Mo2Si3C5 (I-4m2)

This crystal was modelled from W2Si3C5 (I-4m2; itself made from SiC by substitution) by replacing W by Mo.

How was it computed?
VASP relaxed the cell in r2SCAN, with PBE PAW potentials (C, Si, Mo_sv), a 520 eV cutoff, Gaussian smearing of 0.1 eV. A copy was also relaxed with PBEsol (Quantum ESPRESSO) and the machine-learned potential MACE-MPA-0.

Computing times, on virtual CPUs of a shared Intel Xeon server
Method | k-points | One run
r2SCAN (VASP) | 9×9×9 | not given
PBEsol (Quantum ESPRESSO) | 9×9×9 | 3 min on 8 CPUs
LAK (VASP) | 9×9×9 | not given
MACE-MPA-0 | n/a | under 1 s on 1 CPU
One run is the wall time to compute the 10-atom cell from scratch, at fixed geometry with those k-points, plus any analysis of its bands, orbitals and charges, which differs between methods.

The formation energy's elemental references include diamond-cubic C. The density of states is a broadened average over interpolated bands, and can be 20% or more from the value at the Fermi level itself.

What does the calculation predict?
Property | Method and value
Formation energy (eV/atom) | r2SCAN gives 0.089, PBEsol gives 0.160, MACE-MPA-0 gives 0.047
Volume per atom (Å³) | r2SCAN gives 11.38, PBEsol gives 11.29, MACE-MPA-0 gives 11.24
Bulk modulus (GPa) | MACE-MPA-0 gives 195
Density of states at E_F (states/eV per atom) | r2SCAN gives 0.41, PBEsol gives 0.43

It has no band gap in r2SCAN, and the states at the Fermi level are mainly Mo d.

What is known of its stability?
At 0 K, MACE-MPA-0 finds no imaginary vibration in a supercell of 40 atoms. In r2SCAN it is unstable against its elements.

Where are the atoms?
The crystal is tetragonal (I-4m2). Its primitive cell in fractional coordinates:
a, b, c = 3.138, 3.138, 11.766 Å; α, β, γ = 97.66°, 82.34°, 90°
C 0.7965 0.2035 0.4071
C 0.2035 0.7965 0.5929
C 0.6108 0.3892 0.7784
C 0 0 0
C 0.3892 0.6108 0.2216
Si 0.1564 0.3436 0.6872
Si 0.3436 0.1564 0.3128
Si 0.75 0.75 0.5
Mo 0.5528 0.9472 0.8943
Mo 0.9472 0.5528 0.1057